Relaxed structures: MgC2

In MgC2, one Mg atom in 16 was replaced by Nb, Ta or Ir. All runs used one cell of 48 atoms, in which the atoms and the lattice relaxed.

Nb substituting for Mg in MgC2 (P42/mnm), 1 in 16, spin-polarized, relaxed in HSE06:
{"group": "Immm", "cell": {"a": 9.776, "b": 11.089, "c": 11.141}, "sites": [["C", "4i", 0, 0, 0.1976], ["C", "4i", 0, 0, 0.3097], ["C", "4j", 0, 0.5, 0.1945], ["C", "4j", 0, 0.5, 0.306], ["C", "8l", 0, 0.2292, 0.0565], ["C", "8l", 0, 0.2505, 0.4442], ["C", "8n", 0.2378, 0.0566, 0], ["C", "8n", 0.2461, 0.444, 0], ["C", "16o", 0.2497, 0.306, 0.2484], ["Mg", "2b", 0, 0.5, 0.5], ["Mg", "2c", 0, 0, 0.5], ["Mg", "2d", 0, 0.5, 0], ["Mg", "8l", 0, 0.2318, 0.2502], ["Mg", "8m", 0.2444, 0.5, 0.2402], ["Mg", "8n", 0.2476, 0.249, 0], ["Nb", "2a", 0, 0, 0]]}

Nb substituting for Mg in MgC2 (P42/mnm), 1 in 16, spin-polarized, relaxed in PBEsol:
{"group": "Immm", "cell": {"a": 9.683, "b": 11.074, "c": 11.124}, "sites": [["C", "4i", 0, 0, 0.1964], ["C", "4i", 0, 0, 0.3098], ["C", "4j", 0, 0.5, 0.1939], ["C", "4j", 0, 0.5, 0.3066], ["C", "8l", 0, 0.2275, 0.0571], ["C", "8l", 0, 0.251, 0.4436], ["C", "8n", 0.2361, 0.0574, 0], ["C", "8n", 0.2464, 0.4434, 0], ["C", "16o", 0.2499, 0.3066, 0.2487], ["Mg", "2b", 0, 0.5, 0.5], ["Mg", "2c", 0, 0, 0.5], ["Mg", "2d", 0, 0.5, 0], ["Mg", "8l", 0, 0.2327, 0.2503], ["Mg", "8m", 0.2455, 0.5, 0.2398], ["Mg", "8n", 0.2481, 0.249, 0], ["Nb", "2a", 0, 0, 0]]}

Nb substituting for Mg in MgC2 (P42/mnm), 1 in 16, spin-polarized, relaxed in r2SCAN:
{"group": "Immm", "cell": {"a": 9.752, "b": 11.111, "c": 11.165}, "sites": [["C", "4i", 0, 0, 0.1973], ["C", "4i", 0, 0, 0.3096], ["C", "4j", 0, 0.5, 0.1944], ["C", "4j", 0, 0.5, 0.306], ["C", "8l", 0, 0.2307, 0.0565], ["C", "8l", 0, 0.2501, 0.4441], ["C", "8n", 0.2382, 0.0567, 0], ["C", "8n", 0.2463, 0.4439, 0], ["C", "16o", 0.2499, 0.306, 0.248], ["Mg", "2b", 0, 0.5, 0.5], ["Mg", "2c", 0, 0, 0.5], ["Mg", "2d", 0, 0.5, 0], ["Mg", "8l", 0, 0.2307, 0.2503], ["Mg", "8m", 0.2439, 0.5, 0.2378], ["Mg", "8n", 0.2481, 0.2489, 0], ["Nb", "2a", 0, 0, 0]]}

Ta substituting for Mg in MgC2 (P42/mnm), 1 in 16, spin-polarized, relaxed in HSE06:
{"group": "Immm", "cell": {"a": 9.756, "b": 11.09, "c": 11.131}, "sites": [["C", "4i", 0, 0, 0.1966], ["C", "4i", 0, 0, 0.3089], ["C", "4j", 0, 0.5, 0.1946], ["C", "4j", 0, 0.5, 0.3062], ["C", "8l", 0, 0.2273, 0.0566], ["C", "8l", 0, 0.2509, 0.4441], ["C", "8n", 0.2348, 0.0568, 0], ["C", "8n", 0.246, 0.444, 0], ["C", "16o", 0.2498, 0.306, 0.2485], ["Mg", "2b", 0, 0.5, 0.5], ["Mg", "2c", 0, 0, 0.5], ["Mg", "2d", 0, 0.5, 0], ["Mg", "8l", 0, 0.2312, 0.2503], ["Mg", "8m", 0.2444, 0.5, 0.2402], ["Mg", "8n", 0.2475, 0.2489, 0], ["Ta", "2a", 0, 0, 0]]}

Ta substituting for Mg in MgC2 (P42/mnm), 1 in 16, spin-polarized, relaxed in PBEsol:
{"group": "Immm", "cell": {"a": 9.669, "b": 11.074, "c": 11.114}, "sites": [["C", "4i", 0, 0, 0.1955], ["C", "4i", 0, 0, 0.3091], ["C", "4j", 0, 0.5, 0.194], ["C", "4j", 0, 0.5, 0.3068], ["C", "8l", 0, 0.2259, 0.0572], ["C", "8l", 0, 0.2514, 0.4435], ["C", "8n", 0.2337, 0.0575, 0], ["C", "8n", 0.2463, 0.4434, 0], ["C", "16o", 0.25, 0.3066, 0.2489], ["Mg", "2b", 0, 0.5, 0.5], ["Mg", "2c", 0, 0, 0.5], ["Mg", "2d", 0, 0.5, 0], ["Mg", "8l", 0, 0.2324, 0.2504], ["Mg", "8m", 0.2455, 0.5, 0.2399], ["Mg", "8n", 0.2481, 0.2489, 0], ["Ta", "2a", 0, 0, 0]]}

Ta substituting for Mg in MgC2 (P42/mnm), 1 in 16, spin-polarized, relaxed in r2SCAN:
{"group": "Immm", "cell": {"a": 9.734, "b": 11.11, "c": 11.15}, "sites": [["C", "4i", 0, 0, 0.196], ["C", "4i", 0, 0, 0.3086], ["C", "4j", 0, 0.5, 0.1945], ["C", "4j", 0, 0.5, 0.3062], ["C", "8l", 0, 0.2288, 0.0566], ["C", "8l", 0, 0.2507, 0.4441], ["C", "8n", 0.235, 0.0569, 0], ["C", "8n", 0.2463, 0.4439, 0], ["C", "16o", 0.25, 0.306, 0.2483], ["Mg", "2b", 0, 0.5, 0.5], ["Mg", "2c", 0, 0, 0.5], ["Mg", "2d", 0, 0.5, 0], ["Mg", "8l", 0, 0.2303, 0.2504], ["Mg", "8m", 0.2441, 0.5, 0.2385], ["Mg", "8n", 0.248, 0.2488, 0], ["Ta", "2a", 0, 0, 0]]}

Ir substituting for Mg in MgC2 (P42/mnm), 1 in 16, spin-polarized, relaxed in HSE06:
{"group": "Immm", "cell": {"a": 9.785, "b": 11.027, "c": 11.141}, "sites": [["C", "4g", 0, 0.1831, 0], ["C", "4g", 0, 0.2965, 0], ["C", "4h", 0, 0.1953, 0.5], ["C", "4h", 0, 0.3078, 0.5], ["C", "8l", 0, 0.0564, 0.2579], ["C", "8l", 0, 0.4438, 0.2544], ["C", "8m", 0.229, 0, 0.0565], ["C", "8m", 0.2465, 0.5, 0.0558], ["C", "16o", 0.2496, 0.251, 0.1942], ["Ir", "2a", 0, 0, 0], ["Mg", "2b", 0, 0.5, 0.5], ["Mg", "2c", 0, 0, 0.5], ["Mg", "2d", 0, 0.5, 0], ["Mg", "8l", 0, 0.25, 0.2508], ["Mg", "8m", 0.2473, 0, 0.2494], ["Mg", "8n", 0.2471, 0.2555, 0]]}

Ir substituting for Mg in MgC2 (P42/mnm), 1 in 16, spin-polarized, relaxed in PBEsol:
{"group": "Immm", "cell": {"a": 9.704, "b": 11.008, "c": 11.117}, "sites": [["C", "4g", 0, 0.1817, 0], ["C", "4g", 0, 0.2966, 0], ["C", "4h", 0, 0.1945, 0.5], ["C", "4h", 0, 0.3082, 0.5], ["C", "8l", 0, 0.057, 0.2536], ["C", "8l", 0, 0.4432, 0.2536], ["C", "8m", 0.2283, 0, 0.0572], ["C", "8m", 0.2475, 0.5, 0.0564], ["C", "16o", 0.2497, 0.2507, 0.1936], ["Ir", "2a", 0, 0, 0], ["Mg", "2b", 0, 0.5, 0.5], ["Mg", "2c", 0, 0, 0.5], ["Mg", "2d", 0, 0.5, 0], ["Mg", "8l", 0, 0.2501, 0.2447], ["Mg", "8m", 0.2484, 0, 0.2493], ["Mg", "8n", 0.2491, 0.2546, 0]]}

Ir substituting for Mg in MgC2 (P42/mnm), 1 in 16, spin-polarized, relaxed in r2SCAN:
{"group": "Immm", "cell": {"a": 9.759, "b": 11.049, "c": 11.165}, "sites": [["C", "4g", 0, 0.1824, 0], ["C", "4g", 0, 0.2961, 0], ["C", "4h", 0, 0.1952, 0.5], ["C", "4h", 0, 0.3078, 0.5], ["C", "8l", 0, 0.0564, 0.2581], ["C", "8l", 0, 0.4437, 0.2544], ["C", "8m", 0.2299, 0, 0.0565], ["C", "8m", 0.2465, 0.5, 0.0558], ["C", "16o", 0.2496, 0.251, 0.1942], ["Ir", "2a", 0, 0, 0], ["Mg", "2b", 0, 0.5, 0.5], ["Mg", "2c", 0, 0, 0.5], ["Mg", "2d", 0, 0.5, 0], ["Mg", "8l", 0, 0.25, 0.2504], ["Mg", "8m", 0.2478, 0, 0.2494], ["Mg", "8n", 0.2474, 0.2561, 0]]}
